Relaxed structures: In4NPAs2

In In4NPAs2, a fraction x of the In atoms was replaced by Al. Every composition used one cell of 8 atoms with 4 of these sites, and the atoms and the lattice relaxed.

In4NPAs2 (Pmm2), relaxed in PBEsol (Quantum ESPRESSO):
{"group": "Pmm2", "cell": {"a": 4.06, "b": 8.192, "c": 5.705}, "sites": [["As", "2g", 0, 0.2684, 0.7519], ["In", "1a", 0, 0, 0.9867], ["In", "1b", 0, 0.5, 0.0667], ["In", "2h", 0.5, 0.2789, 0.4692], ["N", "1d", 0.5, 0.5, 0.2527], ["P", "1c", 0.5, 0, 0.2516]]}

In4NPAs2 (Pmm2), relaxed in GAM (VASP):
{"group": "Pmm2", "cell": {"a": 4.173, "b": 8.376, "c": 5.877}, "sites": [["As", "2g", 0, 0.2638, 0.7504], ["In", "1a", 0, 0, 0.9961], ["In", "1b", 0, 0.5, 0.0565], ["In", "2h", 0.5, 0.2767, 0.4709], ["N", "1d", 0.5, 0.5, 0.2552], ["P", "1c", 0.5, 0, 0.2496]]}

AlIn3NPAs2 (Pmm2), relaxed in r2SCAN (VASP):
{"group": "Pmm2", "cell": {"a": 3.993, "b": 8.042, "c": 5.66}, "sites": [["Al", "1a", 0, 0, 0.991], ["As", "2g", 0, 0.2533, 0.7621], ["In", "1b", 0, 0.5, 0.0625], ["In", "2h", 0.5, 0.2719, 0.4711], ["N", "1d", 0.5, 0.5, 0.2584], ["P", "1c", 0.5, 0, 0.2216]]}

AlIn3NPAs2 (Pmm2), relaxed in PBEsol (Quantum ESPRESSO):
{"group": "Pmm2", "cell": {"a": 3.979, "b": 8.019, "c": 5.639}, "sites": [["Al", "1a", 0, 0, 0.9911], ["As", "2g", 0, 0.2544, 0.7618], ["In", "1b", 0, 0.5, 0.0644], ["In", "2h", 0.5, 0.2726, 0.4699], ["N", "1d", 0.5, 0.5, 0.2578], ["P", "1c", 0.5, 0, 0.2233]]}

AlIn3NPAs2 (Pmm2), relaxed in GAM (VASP):
{"group": "Pmm2", "cell": {"a": 4.064, "b": 8.167, "c": 5.785}, "sites": [["Al", "1a", 0, 0, 0.9966], ["As", "2g", 0, 0.2499, 0.7619], ["In", "1b", 0, 0.5, 0.0573], ["In", "2h", 0.5, 0.2693, 0.4712], ["N", "1d", 0.5, 0.5, 0.2609], ["P", "1c", 0.5, 0, 0.2189]]}

Al2In2NPAs2 (Pmm2), relaxed in r2SCAN (VASP):
{"group": "Pmm2", "cell": {"a": 3.824, "b": 7.997, "c": 5.498}, "sites": [["Al", "1a", 0, 0, 0.9855], ["Al", "1b", 0, 0.5, 0.0686], ["As", "2g", 0, 0.2672, 0.7799], ["In", "2h", 0.5, 0.2774, 0.4665], ["N", "1d", 0.5, 0.5, 0.2215], ["P", "1c", 0.5, 0, 0.2316]]}

Al2In2NPAs2 (Pmm2), relaxed in PBEsol (Quantum ESPRESSO):
{"group": "Pmm2", "cell": {"a": 3.811, "b": 7.991, "c": 5.476}, "sites": [["Al", "1a", 0, 0, 0.9831], ["Al", "1b", 0, 0.5, 0.0736], ["As", "2g", 0, 0.2686, 0.7798], ["In", "2h", 0.5, 0.2778, 0.4645], ["N", "1d", 0.5, 0.5, 0.2224], ["P", "1c", 0.5, 0, 0.2325]]}

Al2In2NPAs2 (Pmm2), relaxed in GAM (VASP):
{"group": "Pmm2", "cell": {"a": 3.894, "b": 8.076, "c": 5.62}, "sites": [["Al", "1a", 0, 0, 0.994], ["Al", "1b", 0, 0.5, 0.0607], ["As", "2g", 0, 0.2644, 0.7789], ["In", "2h", 0.5, 0.2751, 0.4675], ["N", "1d", 0.5, 0.5, 0.2233], ["P", "1c", 0.5, 0, 0.2293]]}

Al3InNPAs2 (Pmm2), relaxed in r2SCAN (VASP):
{"group": "Pmm2", "cell": {"a": 3.886, "b": 7.614, "c": 5.385}, "sites": [["Al", "1a", 0, 0, 0.9933], ["Al", "2h", 0.5, 0.2837, 0.4685], ["As", "2g", 0, 0.2543, 0.7338], ["In", "1b", 0, 0.5, 0.0654], ["N", "1d", 0.5, 0.5, 0.2919], ["P", "1c", 0.5, 0, 0.2448]]}

Al3InNPAs2 (Pmm2), relaxed in PBEsol (Quantum ESPRESSO):
{"group": "Pmm2", "cell": {"a": 3.881, "b": 7.621, "c": 5.366}, "sites": [["Al", "1a", 0, 0, 0.9943], ["Al", "2h", 0.5, 0.2841, 0.467], ["As", "2g", 0, 0.2551, 0.7343], ["In", "1b", 0, 0.5, 0.0672], ["N", "1d", 0.5, 0.5, 0.2887], ["P", "1c", 0.5, 0, 0.2471]]}

Al3InNPAs2 (Pmm2), relaxed in GAM (VASP):
{"group": "Pmm2", "cell": {"a": 3.929, "b": 7.687, "c": 5.48}, "sites": [["Al", "1a", 0, 0, 0.9992], ["Al", "2h", 0.5, 0.2824, 0.4683], ["As", "2g", 0, 0.2505, 0.7329], ["In", "1b", 0, 0.5, 0.0592], ["N", "1d", 0.5, 0.5, 0.2958], ["P", "1c", 0.5, 0, 0.2433]]}

Al4NPAs2 (Pmm2), relaxed in r2SCAN (VASP):
{"group": "Pmm2", "cell": {"a": 3.741, "b": 7.578, "c": 5.21}, "sites": [["Al", "1a", 0, 0, 0.9864], ["Al", "1b", 0, 0.5, 0.0736], ["Al", "2h", 0.5, 0.2876, 0.4634], ["As", "2g", 0, 0.2698, 0.7512], ["N", "1d", 0.5, 0.5, 0.257], ["P", "1c", 0.5, 0, 0.254]]}

Al4NPAs2 (Pmm2), relaxed in PBEsol (Quantum ESPRESSO):
{"group": "Pmm2", "cell": {"a": 3.738, "b": 7.588, "c": 5.199}, "sites": [["Al", "1a", 0, 0, 0.9855], ["Al", "1b", 0, 0.5, 0.0776], ["Al", "2h", 0.5, 0.2879, 0.4615], ["As", "2g", 0, 0.2707, 0.7517], ["N", "1d", 0.5, 0.5, 0.2549], ["P", "1c", 0.5, 0, 0.2557]]}

Al4NPAs2 (Pmm2), relaxed in GAM (VASP):
{"group": "Pmm2", "cell": {"a": 3.782, "b": 7.61, "c": 5.298}, "sites": [["Al", "1a", 0, 0, 0.9943], ["Al", "1b", 0, 0.5, 0.0659], ["Al", "2h", 0.5, 0.2861, 0.4637], ["As", "2g", 0, 0.2667, 0.7499], ["N", "1d", 0.5, 0.5, 0.2597], ["P", "1c", 0.5, 0, 0.2529]]}
